Relaxed structures: Sr2GeO4

Films of Sr2GeO4 with (010) faces were cut to different thicknesses. Each has the bulk's composition, and bare surfaces. Indices refer to the conventional cell of the ordered crystal (Fddd). The in-plane lattice was held at the bulk's, and all atoms relaxed.

Sr2GeO4 (Fddd), relaxed in r2SCAN+D3(BJ)-ATM:
{"group": "Fddd", "origin": 2, "cell": {"a": 6.557, "b": 10.424, "c": 13.023}, "sites": [["Ge", "8b", 0.125, 0.125, 0.625], ["O", "32h", 0.0328, 0.2686, 0.9443], ["Sr", "16f", 0.125, 0.3105, 0.125]]}

The (010) surface of Sr2GeO4 (Fddd), 5.2 Å film, relaxed in HSE06:
14
Lattice="6.5793 0 0 -3.2896 6.513 0 0 0 17.8512" pbc="T T F"
O 5.381 0.941 6.732
O -2.091 5.572 6.732
Sr -1.645 3.257 7.169
Ge 0 0 7.58
Sr 3.29 0 8.084
O 1.027 0.986 8.702
O 2.263 5.527 8.702
O 3.908 2.27 9.149
O -0.618 4.243 9.149
Sr 1.645 3.257 9.767
Ge -1.645 3.257 10.271
Sr 0 0 10.682
O -0.446 2.316 11.119
O 3.736 4.197 11.119

The (010) surface of Sr2GeO4 (Fddd), 5.2 Å film, relaxed in PBEsol:
14
Lattice="6.5537 0 0 -3.2769 6.4823 0 0 0 17.8512" pbc="T T F"
O 5.334 0.935 6.726
O -2.057 5.548 6.726
Sr -1.638 3.241 7.195
Ge 0 0 7.572
Sr 3.277 0 8.081
O 1.027 1.002 8.705
O 2.249 5.48 8.705
O 3.888 2.239 9.146
O -0.611 4.243 9.146
Sr 1.638 3.241 9.77
Ge -1.638 3.241 10.279
Sr 0 0 10.657
O -0.419 2.307 11.125
O 3.696 4.176 11.125

The (010) surface of Sr2GeO4 (Fddd), 5.2 Å film, relaxed in r2SCAN:
14
Lattice="6.5745 0 0 -3.2872 6.525 0 0 0 17.8512" pbc="T T F"
O 5.367 0.935 6.727
O -2.079 5.59 6.727
Sr -1.644 3.263 7.17
Ge 0 0 7.573
Sr 3.287 0 8.079
O 1.018 1.005 8.695
O 2.27 5.52 8.695
O 3.913 2.258 9.157
O -0.626 4.267 9.157
Sr 1.644 3.263 9.772
Ge -1.644 3.263 10.278
Sr 0 0 10.681
O -0.436 2.327 11.125
O 3.723 4.198 11.125

The (010) surface of Sr2GeO4 (Fddd), 5.2 Å film, relaxed in r2SCAN+D3(BJ)-ATM:
14
Lattice="6.5571 0 0 -3.2785 6.5112 0 0 0 17.8512" pbc="T T F"
O 5.347 0.931 6.723
O -2.068 5.58 6.723
Sr -1.639 3.256 7.175
Ge 0 0 7.569
Sr 3.279 0 8.078
O 1.012 1.01 8.69
O 2.267 5.502 8.69
O 3.906 2.246 9.162
O -0.628 4.265 9.162
Sr 1.639 3.256 9.773
Ge -1.639 3.256 10.283
Sr 0 0 10.677
O -0.429 2.324 11.128
O 3.707 4.187 11.128

The (010) surface of Sr2GeO4 (Fddd), 7.8 Å film, relaxed in HSE06:
21
Lattice="6.5793 0 0 -3.2896 6.513 0 0 0 20.4595" pbc="T T F"
O -0.274 1.476 6.645
O 3.563 5.037 6.645
Sr -1.645 3.257 6.99
Ge 0 0 7.538
Sr 1.645 3.257 8.252
O 1.235 0.647 8.665
O 2.055 5.866 8.665
O 3.835 2.433 9.11
O -0.546 4.081 9.11
Sr 3.29 0 9.645
Ge -1.645 3.257 10.23
Sr 0 0 10.815
O -0.546 2.433 11.35
O 3.835 4.081 11.35
O 2.055 0.647 11.794
O 1.235 5.866 11.794
Sr 1.645 3.257 12.207
Ge 3.29 0 12.921
Sr -1.645 3.257 13.47
O 3.563 1.476 13.815
O -0.274 5.037 13.815

The (010) surface of Sr2GeO4 (Fddd), 7.8 Å film, relaxed in PBEsol:
21
Lattice="6.5537 0 0 -3.2769 6.4823 0 0 0 20.4595" pbc="T T F"
O -0.236 1.496 6.644
O 3.513 4.986 6.644
Sr -1.638 3.241 7.015
Ge 0 0 7.541
Sr 1.638 3.241 8.241
O 1.24 0.649 8.681
O 2.037 5.834 8.681
O 3.809 2.414 9.099
O -0.532 4.068 9.099
Sr 3.277 0 9.66
Ge -1.638 3.241 10.23
Sr 0 0 10.799
O -0.532 2.414 11.36
O 3.809 4.068 11.36
O 2.037 0.649 11.778
O 1.24 5.834 11.778
Sr 1.638 3.241 12.219
Ge 3.277 0 12.919
Sr -1.638 3.241 13.444
O 3.513 1.496 13.816
O -0.236 4.986 13.816

The (010) surface of Sr2GeO4 (Fddd), 7.8 Å film, relaxed in r2SCAN:
21
Lattice="6.5745 0 0 -3.2872 6.525 0 0 0 20.4595" pbc="T T F"
O -0.267 1.478 6.639
O 3.554 5.047 6.639
Sr -1.644 3.263 6.986
Ge 0 0 7.536
Sr 1.644 3.263 8.249
O 1.234 0.654 8.666
O 2.053 5.871 8.666
O 3.831 2.432 9.109
O -0.544 4.093 9.109
Sr 3.287 0 9.651
Ge -1.644 3.263 10.23
Sr 0 0 10.809
O -0.544 2.432 11.35
O 3.831 4.093 11.35
O 2.053 0.654 11.793
O 1.234 5.871 11.793
Sr 1.644 3.263 12.211
Ge 3.287 0 12.923
Sr -1.644 3.263 13.474
O 3.554 1.478 13.821
O -0.267 5.047 13.821

The (010) surface of Sr2GeO4 (Fddd), 7.8 Å film, relaxed in r2SCAN+D3(BJ)-ATM:
21
Lattice="6.5571 0 0 -3.2785 6.5112 0 0 0 20.4595" pbc="T T F"
O -0.26 1.478 6.638
O 3.539 5.033 6.638
Sr -1.639 3.256 6.988
Ge 0 0 7.537
Sr 1.639 3.256 8.248
O 1.232 0.654 8.667
O 2.047 5.857 8.667
O 3.82 2.425 9.11
O -0.542 4.086 9.11
Sr 3.279 0 9.654
Ge -1.639 3.256 10.23
Sr 0 0 10.806
O -0.542 2.425 11.35
O 3.82 4.086 11.35
O 2.047 0.654 11.792
O 1.232 5.857 11.792
Sr 1.639 3.256 12.212
Ge 3.279 0 12.922
Sr -1.639 3.256 13.471
O 3.539 1.478 13.822
O -0.26 5.033 13.822

The (010) surface of Sr2GeO4 (Fddd), 10.4 Å film, relaxed in HSE06:
28
Lattice="6.5793 0 0 -3.2896 6.513 0 0 0 23.0677" pbc="T T F"
O -0.217 1.482 6.684
O 3.506 5.031 6.684
Sr -1.645 3.257 6.913
Ge 0 0 7.585
Sr 1.645 3.257 8.252
O 1.231 0.605 8.736
O 2.059 5.908 8.736
O 3.827 2.425 8.991
O -0.537 4.088 8.991
Sr 3.29 0 9.651
Ge -1.645 3.257 10.105
Sr 0 0 10.83
O -0.635 2.323 11.197
O 3.924 4.19 11.197
O 2.28 0.934 11.871
O 1.01 5.579 11.871
Sr 1.645 3.257 12.238
Ge 3.29 0 12.963
Sr -1.645 3.257 13.417
O 4.397 0.831 14.076
O -1.107 5.682 14.076
O 0.414 2.651 14.332
O 2.875 3.862 14.332
Sr 0 0 14.816
Ge 1.645 3.257 15.483
Sr 3.29 0 16.155
O 1.861 1.774 16.384
O 1.428 4.739 16.384

The (010) surface of Sr2GeO4 (Fddd), 10.4 Å film, relaxed in PBEsol:
28
Lattice="6.5537 0 0 -3.2769 6.4823 0 0 0 23.0677" pbc="T T F"
O -0.182 1.497 6.7
O 3.459 4.985 6.7
Sr -1.638 3.241 6.934
Ge 0 0 7.609
Sr 1.638 3.241 8.252
O 1.229 0.617 8.775
O 2.048 5.865 8.775
O 3.81 2.394 8.979
O -0.533 4.088 8.979
Sr 3.277 0 9.674
Ge -1.638 3.241 10.103
Sr 0 0 10.847
O -0.609 2.321 11.206
O 3.885 4.162 11.206
O 2.247 0.92 11.862
O 1.03 5.562 11.862
Sr 1.638 3.241 12.221
Ge 3.277 0 12.965
Sr -1.638 3.241 13.394
O 4.382 0.847 14.089
O -1.106 5.635 14.089
O 0.409 2.624 14.293
O 2.868 3.859 14.293
Sr 0 0 14.815
Ge 1.638 3.241 15.458
Sr 3.277 0 16.134
O 1.82 1.744 16.368
O 1.456 4.739 16.368

The (010) surface of Sr2GeO4 (Fddd), 10.4 Å film, relaxed in r2SCAN:
28
Lattice="6.5745 0 0 -3.2872 6.525 0 0 0 23.0677" pbc="T T F"
O -0.21 1.483 6.693
O 3.497 5.042 6.693
Sr -1.644 3.263 6.9
Ge 0 0 7.602
Sr 1.644 3.263 8.254
O 1.226 0.618 8.755
O 2.061 5.907 8.755
O 3.829 2.416 8.984
O -0.542 4.109 8.984
Sr 3.287 0 9.665
Ge -1.644 3.263 10.095
Sr 0 0 10.853
O -0.622 2.337 11.19
O 3.909 4.188 11.19
O 2.265 0.926 11.878
O 1.022 5.599 11.878
Sr 1.644 3.263 12.214
Ge 3.287 0 12.972
Sr -1.644 3.263 13.402
O 4.389 0.846 14.084
O -1.102 5.679 14.084
O 0.417 2.645 14.312
O 2.87 3.88 14.312
Sr 0 0 14.814
Ge 1.644 3.263 15.466
Sr 3.287 0 16.167
O 1.853 1.78 16.375
O 1.434 4.745 16.375

The (010) surface of Sr2GeO4 (Fddd), 10.4 Å film, relaxed in r2SCAN+D3(BJ)-ATM:
28
Lattice="6.5571 0 0 -3.2785 6.5112 0 0 0 23.0677" pbc="T T F"
O -0.203 1.481 6.698
O 3.481 5.03 6.698
Sr -1.639 3.256 6.903
Ge 0 0 7.611
Sr 1.639 3.256 8.259
O 1.222 0.621 8.765
O 2.056 5.89 8.765
O 3.82 2.406 8.986
O -0.542 4.106 8.986
Sr 3.279 0 9.673
Ge -1.639 3.256 10.096
Sr 0 0 10.862
O -0.616 2.334 11.19
O 3.894 4.177 11.19
O 2.255 0.922 11.878
O 1.023 5.59 11.878
Sr 1.639 3.256 12.206
Ge 3.279 0 12.972
Sr -1.639 3.256 13.395
O 4.376 0.85 14.082
O -1.098 5.661 14.082
O 0.417 2.635 14.303
O 2.862 3.877 14.303
Sr 0 0 14.808
Ge 1.639 3.256 15.456
Sr 3.279 0 16.164
O 1.842 1.775 16.369
O 1.436 4.737 16.369

The (010) surface of Sr2GeO4 (Fddd), 13.0 Å film, relaxed in HSE06:
35
Lattice="6.5793 0 0 -3.2896 6.513 0 0 0 25.6759" pbc="T T F"
O -0.249 1.473 6.651
O 3.539 5.04 6.651
Sr -1.645 3.257 6.92
Ge 0 0 7.554
Sr 1.645 3.257 8.271
O 1.216 0.633 8.707
O 2.074 5.88 8.707
O 3.837 2.429 9.015
O -0.548 4.084 9.015
Sr 3.29 0 9.582
Ge -1.645 3.257 10.138
Sr 0 0 10.826
O -0.612 2.36 11.249
O 3.901 4.153 11.249
O 2.258 0.933 11.757
O 1.032 5.58 11.757
Sr 1.645 3.257 12.229
Ge 3.29 0 12.838
Sr -1.645 3.257 13.447
O 4.321 0.933 13.919
O -1.032 5.58 13.919
O 0.612 2.36 14.427
O 2.678 4.153 14.427
Sr 0 0 14.85
Ge 1.645 3.257 15.537
Sr 3.29 0 16.094
O 2.742 2.429 16.661
O 0.548 4.084 16.661
O 5.363 0.633 16.969
O -2.074 5.88 16.969
Sr -1.645 3.257 17.405
Ge 0 0 18.122
Sr 1.645 3.257 18.756
O 0.249 1.473 19.025
O 3.041 5.04 19.025

The (010) surface of Sr2GeO4 (Fddd), 13.0 Å film, relaxed in PBEsol:
35
Lattice="6.5537 0 0 -3.2769 6.4823 0 0 0 25.6759" pbc="T T F"
O -0.212 1.49 6.669
O 3.489 4.992 6.669
Sr -1.638 3.241 6.959
Ge 0 0 7.578
Sr 1.638 3.241 8.273
O 1.216 0.641 8.746
O 2.061 5.842 8.746
O 3.815 2.405 9.018
O -0.538 4.077 9.018
Sr 3.277 0 9.607
Ge -1.638 3.241 10.154
Sr 0 0 10.84
O -0.593 2.35 11.276
O 3.869 4.132 11.276
O 2.236 0.932 11.746
O 1.041 5.55 11.746
Sr 1.638 3.241 12.228
Ge 3.277 0 12.838
Sr -1.638 3.241 13.448
O 4.318 0.932 13.93
O -1.041 5.55 13.93
O 0.593 2.35 14.4
O 2.684 4.132 14.4
Sr 0 0 14.836
Ge 1.638 3.241 15.522
Sr 3.277 0 16.068
O 2.738 2.405 16.658
O 0.538 4.077 16.658
O 5.338 0.641 16.93
O -2.061 5.842 16.93
Sr -1.638 3.241 17.403
Ge 0 0 18.098
Sr 1.638 3.241 18.717
O 0.212 1.49 19.007
O 3.065 4.992 19.007

The (010) surface of Sr2GeO4 (Fddd), 13.0 Å film, relaxed in r2SCAN:
35
Lattice="6.5745 0 0 -3.2872 6.525 0 0 0 25.6759" pbc="T T F"
O -0.244 1.473 6.658
O 3.531 5.052 6.658
Sr -1.644 3.263 6.919
Ge 0 0 7.568
Sr 1.644 3.263 8.279
O 1.211 0.646 8.724
O 2.076 5.879 8.724
O 3.838 2.424 9.018
O -0.55 4.101 9.018
Sr 3.287 0 9.591
Ge -1.644 3.263 10.143
Sr 0 0 10.844
O -0.603 2.369 11.255
O 3.891 4.156 11.255
O 2.251 0.934 11.757
O 1.036 5.591 11.757
Sr 1.644 3.263 12.222
Ge 3.287 0 12.838
Sr -1.644 3.263 13.454
O 4.324 0.934 13.919
O -1.036 5.591 13.919
O 0.603 2.369 14.421
O 2.684 4.156 14.421
Sr 0 0 14.832
Ge 1.644 3.263 15.533
Sr 3.287 0 16.085
O 2.737 2.424 16.658
O 0.55 4.101 16.658
O 5.363 0.646 16.952
O -2.076 5.879 16.952
Sr -1.644 3.263 17.397
Ge 0 0 18.108
Sr 1.644 3.263 18.757
O 0.244 1.473 19.018
O 3.043 5.052 19.018

The (010) surface of Sr2GeO4 (Fddd), 13.0 Å film, relaxed in r2SCAN+D3(BJ)-ATM:
35
Lattice="6.5571 0 0 -3.2785 6.5112 0 0 0 25.6759" pbc="T T F"
O -0.238 1.471 6.667
O 3.516 5.04 6.667
Sr -1.639 3.256 6.928
Ge 0 0 7.58
Sr 1.639 3.256 8.287
O 1.207 0.648 8.736
O 2.072 5.863 8.736
O 3.828 2.415 9.026
O -0.549 4.096 9.026
Sr 3.279 0 9.6
Ge -1.639 3.256 10.15
Sr 0 0 10.854
O -0.6 2.364 11.262
O 3.878 4.147 11.262
O 2.243 0.933 11.759
O 1.035 5.579 11.759
Sr 1.639 3.256 12.221
Ge 3.279 0 12.838
Sr -1.639 3.256 13.455
O 4.314 0.933 13.917
O -1.035 5.579 13.917
O 0.6 2.364 14.414
O 2.679 4.147 14.414
Sr 0 0 14.822
Ge 1.639 3.256 15.526
Sr 3.279 0 16.076
O 2.729 2.415 16.65
O 0.549 4.096 16.65
O 5.35 0.648 16.94
O -2.072 5.863 16.94
Sr -1.639 3.256 17.389
Ge 0 0 18.096
Sr 1.639 3.256 18.748
O 0.238 1.471 19.009
O 3.041 5.04 19.009
